Crystal record: Cd2Ge2SSeTe2 (Pm)

This crystal was derived from Ge4SSeTe2 (Pm; itself made from GeSe by substitution) by making a 2 + 2 superlattice of Ge and Sn (001) planes (on the ordered crystal's own axes), then replacing Sn by Cd.

We optimised the atoms and lattice with plane-wave rev-vdW-DF2 in VASP, keeping the symmetry.

Computing times, on virtual CPUs of a shared server
Method | k-points | One run
rev-vdW-DF2 (VASP) | 9×8×3 | 2.8 min on 4 CPUs
One run is the wall time to compute the 8-atom cell from scratch, at fixed geometry with those k-points, plus any analysis of its bands, orbitals and charges, which differs between methods.

An atom moved by 1.2 Å as the cell relaxed, so its bonds may not be those that it was built with. The density of states is a broadened average over interpolated bands, and can be 20% or more from the value at the Fermi level itself. The formation energy's elemental references include the S8 molecule.

Property | rev-vdW-DF2
Formation energy (eV/atom) | −0.271
Volume per atom (Å³) | 25.20
Density of states at E_F (states/eV per atom) | 0.15

It has no band gap in rev-vdW-DF2.

{"space_group": "Pm (No. 6)", "abc_angstrom": [4.236, 4.108, 11.591], "angles": [90, 91.43, 90], "sites": [["S", "1a", 0.8109, 0, 0.6252], ["Cd", "1b", 0.259, 0.5, 0.1177], ["Cd", "1a", 0.7031, 0, 0.8627], ["Ge", "1a", 0.7488, 0, 0.4006], ["Ge", "1b", 0.1863, 0.5, 0.6351], ["Se", "1b", 0.2417, 0.5, 0.8645], ["Te", "1a", 0.7617, 0, 0.1146], ["Te", "1b", 0.2884, 0.5, 0.3796]]}